Relaxed structures: CuGaO2

The amount of S in CuGaO2 was varied, by putting it in place of one O atom in cells of 64, 36 and 16 atoms. In each cell the atoms and the lattice relaxed.

S substituting for O in CuGaO2 (R-3m), 3.12% S, relaxed in HSE06:
{"group": "R3m", "cell": {"a": 11.999, "c": 17.266}, "sites": [["Cu", "3a", 0, 0, 0.4791], ["Cu", "9b", 0.0855, 0.171, 0.1653], ["Cu", "9b", 0.1672, 0.3344, 0.8345], ["Cu", "9b", 0.1703, 0.0851, 0.8354], ["Cu", "18c", 0.0001, 0.2507, 0.5012], ["Ga", "3a", 0, 0, 0.9996], ["Ga", "9b", 0.0007, 0.5003, 0.0009], ["Ga", "9b", 0.0881, 0.1762, 0.6728], ["Ga", "9b", 0.1686, 0.0843, 0.3286], ["Ga", "18c", 0.0017, 0.2507, 0.0008], ["O", "3a", 0, 0, 0.3766], ["O", "9b", 0.0008, 0.5004, 0.6083], ["O", "9b", 0.0835, 0.1669, 0.058], ["O", "9b", 0.0856, 0.1711, 0.2723], ["O", "9b", 0.1667, 0.0833, 0.943], ["O", "9b", 0.1687, 0.3373, 0.7273], ["O", "9b", 0.1689, 0.0845, 0.7278], ["O", "18c", 0.0008, 0.2547, 0.6104], ["O", "18c", 0.0858, 0.4182, 0.059], ["S", "3a", 0, 0, 0.5947]]}

S substituting for O in CuGaO2 (R-3m), 3.12% S, relaxed in PBEsol:
{"group": "R3m", "cell": {"a": 11.957, "c": 17.235}, "sites": [["Cu", "3a", 0, 0, 0.73], ["Cu", "9b", 0.0864, 0.1728, 0.4154], ["Cu", "9b", 0.1672, 0.3343, 0.0843], ["Cu", "9b", 0.1714, 0.0857, 0.0855], ["Cu", "18c", 0.0825, 0.4155, 0.4177], ["Ga", "3a", 0, 0, 0.2499], ["Ga", "9b", 0.0005, 0.5002, 0.2508], ["Ga", "9b", 0.0878, 0.1755, 0.923], ["Ga", "9b", 0.1687, 0.0844, 0.5784], ["Ga", "18c", 0.0016, 0.2507, 0.2507], ["O", "3a", 0, 0, 0.6276], ["O", "9b", 0.0011, 0.5006, 0.8575], ["O", "9b", 0.0835, 0.167, 0.3087], ["O", "9b", 0.0855, 0.1709, 0.5218], ["O", "9b", 0.1668, 0.0834, 0.1924], ["O", "9b", 0.1687, 0.3374, 0.9778], ["O", "9b", 0.1692, 0.0846, 0.9788], ["O", "18c", 0.0006, 0.2544, 0.8594], ["O", "18c", 0.0857, 0.4181, 0.3096], ["S", "3a", 0, 0, 0.8448]]}

S substituting for O in CuGaO2 (R-3m), 3.12% S, relaxed in r2SCAN:
{"group": "R3m", "cell": {"a": 11.941, "c": 17.275}, "sites": [["Cu", "3a", 0, 0, 0.4798], ["Cu", "9b", 0.0861, 0.1722, 0.1655], ["Cu", "9b", 0.1672, 0.3343, 0.8344], ["Cu", "9b", 0.1709, 0.0855, 0.8354], ["Cu", "18c", 0.0818, 0.4149, 0.1677], ["Ga", "3a", 0, 0, 0.9999], ["Ga", "9b", 0.0006, 0.5003, 0.0009], ["Ga", "9b", 0.0879, 0.1757, 0.6727], ["Ga", "9b", 0.1686, 0.0843, 0.3286], ["Ga", "18c", 0.0016, 0.2506, 0.0007], ["O", "3a", 0, 0, 0.3775], ["O", "9b", 0.001, 0.5005, 0.6079], ["O", "9b", 0.0835, 0.1669, 0.0584], ["O", "9b", 0.0854, 0.1709, 0.2721], ["O", "9b", 0.1666, 0.0833, 0.9427], ["O", "9b", 0.1687, 0.3373, 0.7274], ["O", "9b", 0.1691, 0.0846, 0.7283], ["O", "18c", 0.0006, 0.2547, 0.6099], ["O", "18c", 0.0857, 0.4181, 0.0593], ["S", "3a", 0, 0, 0.5945]]}

S substituting for O in CuGaO2 (R-3m), 5.56% S, relaxed in HSE06:
36
Lattice="1.5134 -4.3485 5.7884 -3.0092 3.4849 5.7884 -4.5148 -7.8289 -0.008" pbc="T T T"
Cu -2.976 -5.2 0.038
Cu -1.513 -2.624 0.015
O -4.487 -7.808 1.858
O -2.991 -5.208 1.907
O -1.545 -2.621 1.901
Ga -4.503 -6.081 2.797
Ga -1.509 -0.887 2.811
Ga -1.49 -6.1 2.916
Ga -3.013 -3.463 2.916
Ga -3.004 -8.603 3.006
Ga -0.065 -3.519 3.006
O -1.516 0.866 3.669
O -3.021 -6.922 3.947
O -4.49 -4.377 3.947
O -1.524 -4.362 3.933
O -2.997 -1.723 3.928
O -0.024 -1.717 3.933
Cu -1.535 0.854 5.441
Cu -4.521 -9.527 5.786
Cu -2.994 -6.938 5.837
Cu -7.496 -4.374 5.786
Cu -1.55 -4.376 5.794
Cu -4.49 -4.346 5.837
Cu -3.023 -1.736 5.803
S -6.004 -6.948 7.435
O -4.477 -9.553 7.646
O -1.542 -4.372 7.641
O -2.961 -6.955 7.723
O -4.489 -4.309 7.723
O -3.037 -1.765 7.69
Ga -1.517 -2.6 8.6
Ga -2.999 -5.213 8.717
Ga -4.424 -7.871 8.795
O -2.985 -3.472 9.716
O -1.493 -0.899 9.722
O -4.493 -6.076 9.755

S substituting for O in CuGaO2 (R-3m), 5.56% S, relaxed in PBEsol:
36
Lattice="1.5223 -4.3279 5.771 -2.9869 3.4823 5.771 -4.4939 -7.8013 -0.0274" pbc="T T T"
O -4.456 -7.774 1.827
O -2.966 -5.184 1.876
O -1.52 -2.61 1.871
Ga -4.474 -6.054 2.79
Ga -1.493 -0.879 2.788
Ga -2.986 -3.447 2.893
Ga -2.982 -8.572 2.988
Ga -0.037 -3.493 3.003
O -1.512 0.862 3.676
O -2.996 -6.888 3.936
O -4.457 -4.357 3.936
O -1.508 -4.342 3.922
O -2.978 -1.713 3.913
O -0.021 -1.699 3.942
Cu -1.676 0.768 5.44
Cu -4.493 -9.47 5.755
Cu -2.934 -6.901 5.805
Cu -7.442 -4.363 5.755
Cu -1.547 -4.365 5.765
Cu -4.437 -4.298 5.805
Cu -5.935 -1.691 5.795
Cu -3.002 -1.714 5.772
Cu -4.488 0.861 5.772
S -5.945 -6.904 7.389
O -4.432 -9.507 7.598
O -1.513 -4.345 7.595
O -3.001 -1.736 7.642
O -2.922 -6.92 7.67
O -4.447 -4.278 7.67
Ga -1.489 -2.577 8.559
Ga -2.966 -5.184 8.673
Ga -4.459 -2.587 8.664
Ga -4.386 -7.831 8.759
O -4.452 -6.042 9.722
O -2.953 -3.447 9.684
O -1.463 -0.893 9.713

S substituting for O in CuGaO2 (R-3m), 5.56% S, relaxed in r2SCAN:
36
Lattice="1.5154 -4.3251 5.7875 -2.988 3.4749 5.7875 -4.4911 -7.793 -0.0204" pbc="T T T"
Cu -2.951 -5.17 0.029
Cu -1.51 -2.618 0.006
O -4.46 -7.766 1.844
O -2.969 -5.181 1.893
O -1.528 -2.607 1.889
Ga -4.474 -6.05 2.8
Ga -1.496 -0.88 2.804
Ga -1.476 -6.066 2.907
Ga -2.989 -3.445 2.907
Ga -2.983 -8.564 2.996
Ga -0.049 -3.495 3.007
O -1.51 0.861 3.684
O -2.998 -6.886 3.943
O -4.46 -4.353 3.943
O -1.511 -4.339 3.932
O -2.979 -1.713 3.924
O -0.021 -1.703 3.943
Cu -1.613 0.802 5.453
Cu -4.486 -9.478 5.776
Cu -2.94 -6.897 5.825
Cu -1.547 -4.36 5.787
Cu -7.449 -4.346 5.776
Cu -4.44 -4.298 5.825
Cu -3.008 -1.724 5.794
S -5.955 -6.905 7.416
O -4.438 -9.505 7.631
O -1.52 -4.344 7.629
O -2.928 -6.916 7.705
O -4.451 -4.278 7.705
O -3.008 -1.745 7.676
Ga -1.495 -2.58 8.591
Ga -2.971 -5.182 8.705
Ga -4.39 -7.827 8.784
O -4.457 -6.04 9.748
O -2.959 -3.448 9.712
O -1.471 -0.892 9.73

S substituting for O in CuGaO2 (R-3m), 12.5% S, relaxed in HSE06:
{"group": "R3m", "cell": {"a": 6.117, "c": 17.684}, "sites": [["Cu", "3a", 0, 0, 0.9826], ["Cu", "9b", 0.0041, 0.5021, 0.0031], ["Ga", "3a", 0, 0, 0.5022], ["Ga", "9b", 0.0084, 0.5042, 0.5026], ["O", "3a", 0, 0, 0.8827], ["O", "9b", 0.0003, 0.5001, 0.8953], ["O", "9b", 0.0055, 0.5028, 0.1116], ["S", "3a", 0, 0, 0.0948]]}

S substituting for O in CuGaO2 (R-3m), 12.5% S, relaxed in PBEsol:
{"group": "R3m", "cell": {"a": 6.095, "c": 17.623}, "sites": [["Cu", "3a", 0, 0, 0.4829], ["Cu", "9b", 0.007, 0.5035, 0.503], ["Ga", "3a", 0, 0, 0.0023], ["Ga", "9b", 0.0072, 0.5036, 0.0026], ["O", "3a", 0, 0, 0.3831], ["O", "9b", 0.0001, 0.5, 0.3962], ["O", "9b", 0.0059, 0.5029, 0.6106], ["S", "3a", 0, 0, 0.5945]]}

S substituting for O in CuGaO2 (R-3m), 12.5% S, relaxed in r2SCAN:
{"group": "R3m", "cell": {"a": 6.09, "c": 17.671}, "sites": [["Cu", "3a", 0, 0, 0.017], ["Cu", "9b", 0.1698, 0.3396, 0.3303], ["Ga", "3a", 0, 0, 0.4976], ["Ga", "9b", 0.1705, 0.3411, 0.8308], ["O", "3a", 0, 0, 0.1168], ["O", "9b", 0.1667, 0.3334, 0.4377], ["O", "9b", 0.1695, 0.339, 0.2222], ["S", "3a", 0, 0, 0.9056]]}
